In4GaTe5 (Immm)

The starting structure is that of InTe (Fm-3m), with 1/5 of the In replaced by Ga in one ordered arrangement.

Structure relaxed by r2SCAN in our DFT code. Relaxed separately: PBEsol (our DFT code) and the machine-learned potential PET-MAD-S 1.6.

Computing times, on virtual CPUs of a shared AMD EPYC server
Method | k-points | One run
r2SCAN (our DFT code) | 8×8×8 | 1.7 min on 2 CPUs
r2SCAN (VASP) | 8×8×8 | not given
PBEsol (our DFT code) | 8×8×8 | 2.2 min on 1 CPU
r2SCAN+SOC (our DFT code) | 8×8×8 | 78 s on 6 CPUs
HSE06 (our DFT code) | 8×8×8 | 66 s on 16 CPUs
HSE12s (our DFT code) | 8×8×8 | 69 s on 16 CPUs
PET-MAD-S 1.6 | n/a | under 1 s on 1 CPU
One run is the wall time to compute the 10-atom cell from scratch, at fixed geometry with those k-points, plus any analysis of its bands, orbitals and charges, which differs between methods.

The density of states is a broadened average over interpolated bands, and can be 20% or more from the value at the Fermi level itself.

data_In4GaTe5
_symmetry_space_group_name_H-M 'Immm'
_symmetry_Int_Tables_number 71
_cell_length_a 4.33
_cell_length_b 6.218
_cell_length_c 21.795
_cell_angle_alpha 90
_cell_angle_beta 90
_cell_angle_gamma 90
loop_
_atom_site_label
_atom_site_fract_x
_atom_site_fract_y
_atom_site_fract_z
Ga1 0 0 0
In1 0 0 0.401
In2 0 0 0.1964
Te1 0 0.5 0
Te2 0.5 0 0.0972
Te3 0 0.5 0.2009

Formation energy (eV/atom): r2SCAN gives −0.352, PBEsol gives −0.269, PET-MAD-S 1.6 gives −0.369
Volume per atom (Å³): r2SCAN gives 29.34, PBEsol gives 28.31, PET-MAD-S 1.6 gives 29.36
Bulk modulus (GPa): PBEsol gives 49, PET-MAD-S 1.6 gives 40
Density of states at E_F (states/eV per atom): r2SCAN gives 0.44, PBEsol gives 0.46
Shear modulus (GPa): PBEsol gives 19, PET-MAD-S 1.6 gives 17
Debye temperature from elasticity (K): PBEsol gives 181, PET-MAD-S 1.6 gives 176
Highest phonon at Γ (cm⁻¹): PBEsol gives 122, PET-MAD-S 1.6 gives 120

It has no band gap in r2SCAN, and the states at the Fermi level are mainly Te p and In s. It has none in HSE06 or HSE12s either. With 10×10×10 k-points in place of 8×8×8, r2SCAN gives a density of states at E_F of 0.40 states/eV per atom.

At 0 K, PBEsol finds no imaginary vibration at the zone centre.